Computed properties of RbAg3TeSe (P3m1)

RbAg3TeSe was modelled from CsCu3SSe (P3m1) by replacing Cs by Rb, then replacing S by Te, then replacing Cu by Ag.

HSE06: hybrid DFT (our DFT code), gave the structure
r2SCAN: meta-GGA DFT (our DFT code), relaxed for itself
MACE-MPA-0: machine-learned potential, relaxed for itself
MS2: meta-GGA DFT (GPAW), at the HSE06 geometry

Computing times, on virtual CPUs of a shared Intel Xeon server
Method | k-points | One run
HSE06 (our DFT code) | 4×4×3 | 2.2 min on 2 CPUs
r2SCAN (our DFT code) | 5×5×4 | 97 s on 1 CPU
MS2 (GPAW) | 5×5×4 | not given
DD-r2SCANH (our DFT code) | 3×3×2 | 2.5 min on 1 CPU
MACE-MPA-0 | n/a | under 1 s on 1 CPU
One run is the wall time to compute the 6-atom cell from scratch, at fixed geometry with those k-points, plus any analysis of its bands, orbitals and charges, which differs between methods. One run of DD-r2SCANH (our DFT code) leaves out the run for its permittivity. Semilocal runs correct the energies, forces and stresses of HSE06 (our DFT code) for a coarse k-mesh, and a single run's time leaves them out.

Spin-orbit coupling is left out of the properties listed below, though the crystal holds Te.

The crystal is trigonal, P3m1 (No. 156), with a = 6.035 Å, c = 6.845 Å. Its sites are Te 1c (2/3, 1/3, 0.214); Ag 3d (0.0019, 0.5010, 0.506); Se 1b (1/3, 2/3, 0.774); Rb 1a (0, 0, 0.973). Rb has 3 Se at 3.74 and 3 Te at 3.86 Å.

Property | Method and value
Band gap (eV) | HSE06 gives 2.54, r2SCAN gives 1.85, MS2 gives 1.81
Formation energy (eV/atom) | HSE06 gives −0.498, r2SCAN gives −0.460, MACE-MPA-0 gives −0.412
Volume per atom (Å³) | HSE06 gives 35.99, r2SCAN gives 33.98, MACE-MPA-0 gives 35.43
Bulk modulus (GPa) | MACE-MPA-0 gives 12
Harmonic-mean electron mass (m_e) | r2SCAN gives 0.551
Harmonic-mean hole mass (m_e) | r2SCAN gives 0.55
Shear modulus (GPa) | MACE-MPA-0 gives 6

In HSE06 the gap is indirect. LDA in our DFT code disagrees on the volume per atom, giving 29.72 Å³. The hybrid DD-r2SCANH in our DFT code disagrees on the band gap, giving 3.21 eV.

At 0 K, HSE06 finds no imaginary vibration at the zone centre.